Relaxed structures: TaZn

In TaZn, a fraction x of the Ta atoms was replaced by Nb. Every composition used one cell of 8 atoms with 4 of these sites, and the atoms and the lattice relaxed.

TaZn (P4/nmm), relaxed in optB88-vdW (VASP):
{"group": "P4/nmm", "origin": 2, "cell": {"a": 3.451, "c": 5.687}, "sites": [["Ta", "2c", 0.25, 0.25, 0.8859], ["Zn", "2c", 0.25, 0.25, 0.3823]]}

TaZn (P4/nmm), relaxed in mBEEF (VASP):
{"group": "P4/nmm", "origin": 2, "cell": {"a": 3.374, "c": 5.758}, "sites": [["Ta", "2c", 0.25, 0.25, 0.8903], ["Zn", "2c", 0.25, 0.25, 0.3794]]}

TaZn (P4/nmm), relaxed in r2SCAN+D3(BJ)+SOC (our DFT code):
{"group": "P4/nmm", "origin": 2, "cell": {"a": 3.388, "c": 5.661}, "sites": [["Ta", "2c", 0.25, 0.25, 0.883], ["Zn", "2c", 0.25, 0.25, 0.3819]]}

TaZn (P4/nmm), relaxed in HSE03 (our DFT code):
{"group": "P4/nmm", "origin": 2, "cell": {"a": 3.423, "c": 5.8}, "sites": [["Ta", "2c", 0.25, 0.25, 0.8896], ["Zn", "2c", 0.25, 0.25, 0.3785]]}

TaZn (P4/nmm), relaxed in HSE06 (our DFT code):
{"group": "P4/nmm", "origin": 2, "cell": {"a": 3.421, "c": 5.8}, "sites": [["Ta", "2c", 0.25, 0.25, 0.8898], ["Zn", "2c", 0.25, 0.25, 0.3778]]}

Ta3NbZn4 (I4mm), relaxed in PBEsol (our DFT code):
{"group": "I4mm", "cell": {"a": 4.805, "c": 11.28}, "sites": [["Nb", "2a", 0, 0, 0.8069], ["Ta", "2a", 0, 0, 0.3084], ["Ta", "4b", 0, 0.5, 0.1922], ["Zn", "2a", 0, 0, 0.0596], ["Zn", "2a", 0, 0, 0.5583], ["Zn", "4b", 0, 0.5, 0.4411]]}

Ta3NbZn4 (I4mm), relaxed in mBEEF (VASP):
{"group": "I4mm", "cell": {"a": 4.778, "c": 11.515}, "sites": [["Nb", "2a", 0, 0, 0.8053], ["Ta", "2a", 0, 0, 0.3045], ["Ta", "4b", 0, 0.5, 0.1951], ["Zn", "2a", 0, 0, 0.0604], ["Zn", "2a", 0, 0, 0.5601], ["Zn", "4b", 0, 0.5, 0.4398]]}

Ta3NbZn4 (I4mm), relaxed in r2SCAN+D3(BJ)+SOC (our DFT code):
{"group": "I4mm", "cell": {"a": 4.797, "c": 11.317}, "sites": [["Nb", "2a", 0, 0, 0.8073], ["Ta", "2a", 0, 0, 0.3089], ["Ta", "4b", 0, 0.5, 0.1916], ["Zn", "2a", 0, 0, 0.0602], ["Zn", "2a", 0, 0, 0.5582], ["Zn", "4b", 0, 0.5, 0.4411]]}

Ta3NbZn4 (I4mm), relaxed in HSE03 (our DFT code):
{"group": "I4mm", "cell": {"a": 4.836, "c": 11.625}, "sites": [["Nb", "2a", 0, 0, 0.8045], ["Ta", "2a", 0, 0, 0.3057], ["Ta", "4b", 0, 0.5, 0.195], ["Zn", "2a", 0, 0, 0.0617], ["Zn", "2a", 0, 0, 0.5602], ["Zn", "4b", 0, 0.5, 0.439]]}

Ta3NbZn4 (I4mm), relaxed in HSE06 (our DFT code):
{"group": "I4mm", "cell": {"a": 4.832, "c": 11.627}, "sites": [["Nb", "2a", 0, 0, 0.8044], ["Ta", "2a", 0, 0, 0.3056], ["Ta", "4b", 0, 0.5, 0.1951], ["Zn", "2a", 0, 0, 0.0621], ["Zn", "2a", 0, 0, 0.5605], ["Zn", "4b", 0, 0.5, 0.4386]]}

TaNbZn2 (P4mm), relaxed in r2SCAN (our DFT code):
{"group": "P4mm", "cell": {"a": 3.418, "c": 5.696}, "sites": [["Nb", "1b", 0.5, 0.5, 0.1141], ["Ta", "1a", 0, 0, 0.8849], ["Zn", "1a", 0, 0, 0.3818], ["Zn", "1b", 0.5, 0.5, 0.6193]]}

TaNbZn2 (P4mm), relaxed in PBEsol (our DFT code):
{"group": "P4mm", "cell": {"a": 3.399, "c": 5.634}, "sites": [["Nb", "1b", 0.5, 0.5, 0.1148], ["Ta", "1a", 0, 0, 0.8847], ["Zn", "1a", 0, 0, 0.3825], ["Zn", "1b", 0.5, 0.5, 0.618]]}

TaNbZn2 (P4mm), relaxed in optB88-vdW (VASP):
{"group": "P4mm", "cell": {"a": 3.453, "c": 5.675}, "sites": [["Nb", "1b", 0.5, 0.5, 0.1137], ["Ta", "1a", 0, 0, 0.8858], ["Zn", "1a", 0, 0, 0.3822], ["Zn", "1b", 0.5, 0.5, 0.6183]]}

TaNbZn2 (P4mm), relaxed in mBEEF (VASP):
{"group": "P4mm", "cell": {"a": 3.383, "c": 5.757}, "sites": [["Nb", "1b", 0.5, 0.5, 0.1098], ["Ta", "1a", 0, 0, 0.8896], ["Zn", "1a", 0, 0, 0.3797], ["Zn", "1b", 0.5, 0.5, 0.6208]]}

TaNbZn2 (P4mm), relaxed in r2SCAN+D3(BJ)+SOC (our DFT code):
{"group": "P4mm", "cell": {"a": 3.396, "c": 5.651}, "sites": [["Nb", "1b", 0.5, 0.5, 0.1156], ["Ta", "1a", 0, 0, 0.8833], ["Zn", "1a", 0, 0, 0.3826], ["Zn", "1b", 0.5, 0.5, 0.6185]]}

TaNbZn2 (P4mm), relaxed in HSE03 (our DFT code):
{"group": "P4mm", "cell": {"a": 3.416, "c": 5.824}, "sites": [["Nb", "1b", 0.5, 0.5, 0.1098], ["Ta", "1a", 0, 0, 0.8903], ["Zn", "1a", 0, 0, 0.3777], ["Zn", "1b", 0.5, 0.5, 0.6222]]}

TaNbZn2 (P4mm), relaxed in HSE06 (our DFT code):
{"group": "P4mm", "cell": {"a": 3.413, "c": 5.829}, "sites": [["Nb", "1b", 0.5, 0.5, 0.1095], ["Ta", "1a", 0, 0, 0.8906], ["Zn", "1a", 0, 0, 0.3768], ["Zn", "1b", 0.5, 0.5, 0.6231]]}

TaNb3Zn4 (I4mm), relaxed in PBEsol (our DFT code):
{"group": "I4mm", "cell": {"a": 4.808, "c": 11.266}, "sites": [["Nb", "2a", 0, 0, 0.8067], ["Nb", "4b", 0, 0.5, 0.1926], ["Ta", "2a", 0, 0, 0.3083], ["Zn", "2a", 0, 0, 0.0596], ["Zn", "2a", 0, 0, 0.5582], ["Zn", "4b", 0, 0.5, 0.441]]}

TaNb3Zn4 (I4mm), relaxed in mBEEF (VASP):
{"group": "I4mm", "cell": {"a": 4.792, "c": 11.508}, "sites": [["Nb", "2a", 0, 0, 0.8056], ["Nb", "4b", 0, 0.5, 0.195], ["Ta", "2a", 0, 0, 0.305], ["Zn", "2a", 0, 0, 0.0604], ["Zn", "2a", 0, 0, 0.5599], ["Zn", "4b", 0, 0.5, 0.4396]]}

TaNb3Zn4 (I4mm), relaxed in r2SCAN+D3(BJ)+SOC (our DFT code):
{"group": "I4mm", "cell": {"a": 4.807, "c": 11.298}, "sites": [["Nb", "2a", 0, 0, 0.8072], ["Nb", "4b", 0, 0.5, 0.1923], ["Ta", "2a", 0, 0, 0.3088], ["Zn", "2a", 0, 0, 0.06], ["Zn", "2a", 0, 0, 0.5579], ["Zn", "4b", 0, 0.5, 0.4407]]}

TaNb3Zn4 (I4mm), relaxed in HSE03 (our DFT code):
{"group": "I4mm", "cell": {"a": 4.831, "c": 11.646}, "sites": [["Nb", "2a", 0, 0, 0.8038], ["Nb", "4b", 0, 0.5, 0.1953], ["Ta", "2a", 0, 0, 0.3057], ["Zn", "2a", 0, 0, 0.0623], ["Zn", "2a", 0, 0, 0.5603], ["Zn", "4b", 0, 0.5, 0.4387]]}

TaNb3Zn4 (I4mm), relaxed in HSE06 (our DFT code):
{"group": "I4mm", "cell": {"a": 4.823, "c": 11.677}, "sites": [["Nb", "2a", 0, 0, 0.8038], ["Nb", "4b", 0, 0.5, 0.1955], ["Ta", "2a", 0, 0, 0.3053], ["Zn", "2a", 0, 0, 0.0626], ["Zn", "2a", 0, 0, 0.5608], ["Zn", "4b", 0, 0.5, 0.4382]]}

NbZn (P4/nmm), relaxed in r2SCAN (our DFT code):
{"group": "P4/nmm", "origin": 2, "cell": {"a": 3.424, "c": 5.688}, "sites": [["Nb", "2c", 0.25, 0.25, 0.8856], ["Zn", "2c", 0.25, 0.25, 0.381]]}

NbZn (P4/nmm), relaxed in PBEsol (our DFT code):
{"group": "P4/nmm", "origin": 2, "cell": {"a": 3.399, "c": 5.632}, "sites": [["Nb", "2c", 0.25, 0.25, 0.1148], ["Zn", "2c", 0.25, 0.25, 0.618]]}

NbZn (P4/nmm), relaxed in optB88-vdW (VASP):
{"group": "P4/nmm", "origin": 2, "cell": {"a": 3.453, "c": 5.673}, "sites": [["Nb", "2c", 0.25, 0.25, 0.1139], ["Zn", "2c", 0.25, 0.25, 0.6188]]}

NbZn (P4/nmm), relaxed in mBEEF (VASP):
{"group": "P4/nmm", "origin": 2, "cell": {"a": 3.393, "c": 5.752}, "sites": [["Nb", "2c", 0.25, 0.25, 0.1106], ["Zn", "2c", 0.25, 0.25, 0.6206]]}

NbZn (P4/nmm), relaxed in r2SCAN+D3(BJ)+SOC (our DFT code):
{"group": "P4/nmm", "origin": 2, "cell": {"a": 3.401, "c": 5.646}, "sites": [["Nb", "2c", 0.25, 0.25, 0.8844], ["Zn", "2c", 0.25, 0.25, 0.3818]]}

NbZn (P4/nmm), relaxed in HSE03 (our DFT code):
{"group": "P4/nmm", "origin": 2, "cell": {"a": 3.417, "c": 5.815}, "sites": [["Nb", "2c", 0.25, 0.25, 0.8906], ["Zn", "2c", 0.25, 0.25, 0.377]]}

NbZn (P4/nmm), relaxed in HSE06 (our DFT code):
{"group": "P4/nmm", "origin": 2, "cell": {"a": 3.41, "c": 5.835}, "sites": [["Nb", "2c", 0.25, 0.25, 0.8911], ["Zn", "2c", 0.25, 0.25, 0.376]]}
